Relaxed structures: Os2Se3Te

In Os2Se3Te, every Os atom was replaced by Ir or Pt. Each began in the structure of Os2Se3Te, and the atoms and the lattice relaxed within its symmetry.

Os2Se3Te (P3m1), unstable to distortion according to a learned potential, relaxed in PBE+D3(BJ) (GPAW):
{"group": "P3m1", "cell": {"a": 3.498, "c": 11.939}, "sites": [["Os", "1a", 0, 0, 0.7467], ["Os", "1c", "2/3", "1/3", 0.2619], ["Se", "1a", 0, 0, 0.38], ["Se", "1c", "2/3", "1/3", 0.625], ["Se", "1c", "2/3", "1/3", 0.8748], ["Te", "1a", 0, 0, 0.1117]]}

Ir2Se3Te (P3m1), unstable to distortion according to a learned potential, relaxed in PBE+D3(BJ) (GPAW):
{"group": "P3m1", "cell": {"a": 3.544, "c": 11.553}, "sites": [["Ir", "1a", 0, 0, 0.7474], ["Ir", "1c", "2/3", "1/3", 0.2624], ["Se", "1a", 0, 0, 0.3855], ["Se", "1c", "2/3", "1/3", 0.6184], ["Se", "1c", "2/3", "1/3", 0.8751], ["Te", "1a", 0, 0, 0.1112]]}

Pt2Se3Te (P3m1), relaxed in PBE+D3(BJ) (GPAW):
{"group": "P3m1", "cell": {"a": 3.634, "c": 11.137}, "sites": [["Pt", "1a", 0, 0, 0.7458], ["Pt", "1c", "2/3", "1/3", 0.2586], ["Se", "1a", 0, 0, 0.3949], ["Se", "1c", "2/3", "1/3", 0.6119], ["Se", "1c", "2/3", "1/3", 0.8798], ["Te", "1a", 0, 0, 0.109]]}
